Bi2CrO6 (I-42m)

This crystal was modelled from La2MoO6 (I-42m) by replacing Mo by Cr, then replacing La by Bi.

Method
The geometry is from PBE (VASP, 520 eV cutoff) under symmetry constraints. Single-point runs followed with r2SCAN (VASP). Values from the machine-learned potential MACE-MPA-0 follow a separate relaxation.

Computing times, on virtual CPUs of a shared server
Method | k-points | One run
PBE (VASP) | 6×6×6 | 2.6 min on 2 CPUs
r2SCAN (VASP) | 6×6×6 | 7.2 min on 1 CPU
MACE-MPA-0 | n/a | under 1 s on 1 CPU
One run is the wall time to compute the 9-atom cell from scratch, at fixed geometry with those k-points, plus any analysis of its bands, orbitals and charges, which differs between methods.

A machine-learned potential finds that this structure, once disturbed, distorts and gains at least 31 meV per atom. The properties listed below are for a state with no moment on Cr. Spin-orbit coupling is left out of the properties listed below, though the crystal holds Bi.

Structure
The crystal is tetragonal (I-42m). Its primitive cell in extended XYZ format, in Å:
9
Lattice="0 -4.2293 0 -4.2293 0 0 2.1146 -2.1146 -7.7073" pbc="T T T"
O 1.177 -5.406 -6.718
O -0.938 -0.938 -0.989
O -1.177 -3.053 -6.718
O -3.291 -3.291 -0.989
O -2.115 -4.229 -3.854
O 0 -2.115 -3.854
Cr 0 0 0
Bi 0 -4.229 -4.988
Bi -2.115 -2.115 -2.719

Cr has 4 O at 1.65 Å; Bi has 6 O at 2.40 Å.

Properties
Property | Method and value
Band gap (eV) | PBE gives 2.44, r2SCAN gives 2.66
Formation energy (eV/atom) | PBE gives −1.474
Volume per atom (Å³) | PBE gives 15.32, MACE-MPA-0 gives 15.42

In PBE the gap is nearly direct; the valence edge is mainly O p; the conduction edge is mainly Cr d and Bi p.

Stability
At 0 K, MACE-MPA-0 finds a vibration that is very soft or unstable.